Tetragonal ScAu4Zn3 from first principles

ScAu4Zn3 was modelled from TiAu4Zn3 (P4/mmm) by replacing Ti by Sc.

How was it computed?
r2SCAN: meta-GGA DFT (our DFT code), gave the structure
PBEsol: plane-wave DFT (our DFT code), relaxed for itself
PET-OMAD-S: machine-learned potential, relaxed for itself
N12: plane-wave DFT (VASP), relaxed for itself

Computing times, on virtual CPUs of a shared AMD EPYC server
Method | k-points | One run
r2SCAN (our DFT code) | 8×8×6 | 50 s on 1 CPU
r2SCAN (VASP) | 8×8×6 | not given
PBEsol (our DFT code) | 8×8×6 | 45 s on 1 CPU
N12 (VASP) | 8×8×6 | not given
r2SCAN+SOC (our DFT code) | 8×8×6 | 66 s on 2 CPUs
HSE06 (our DFT code) | 7×7×5 | 48 s on 6 CPUs
PET-OMAD-S | n/a | under 1 s on 1 CPU
One run is the wall time to compute the 8-atom cell from scratch, at fixed geometry with those k-points, plus any analysis of its bands, orbitals and charges, which differs between methods.

N12 is a nonseparable gradient functional of the Minnesota family, fitted to molecules and solids. The density of states is a broadened average over interpolated bands, and can be 20% or more from the value at the Fermi level itself.

Where are the atoms?
{"space_group": "P4/mmm (No. 123)", "abc_angstrom": [4.515, 4.515, 6.504], "angles": [90, 90, 90], "sites": [["Sc", "1a", 0, 0, 0], ["Zn", "1b", 0, 0, 0.5], ["Zn", "1c", 0.5, 0.5, 0], ["Zn", "1d", 0.5, 0.5, 0.5], ["Au", "4i", 0, 0.5, 0.262]]}

What does the calculation predict?
Property | Method and value
Formation energy (eV/atom) | r2SCAN gives −0.412, PBEsol gives −0.405, PET-OMAD-S gives −0.401, N12 gives −0.362
Volume per atom (Å³) | r2SCAN gives 16.57, PBEsol gives 16.20, PET-OMAD-S gives 16.18, N12 gives 16.46
Bulk modulus (GPa) | PBEsol gives 131, PET-OMAD-S gives 121
Density of states at E_F (states/eV per atom) | r2SCAN gives 0.32, PBEsol gives 0.34, N12 gives 0.35
Highest phonon at Γ (cm⁻¹) | PBEsol gives 231, PET-OMAD-S gives 226

It has no band gap in r2SCAN. It has none in HSE06 either.

What is known of its stability?
At 0 K, PBEsol finds an imaginary vibration in a supercell of 144 atoms, which may only come from too few k-points.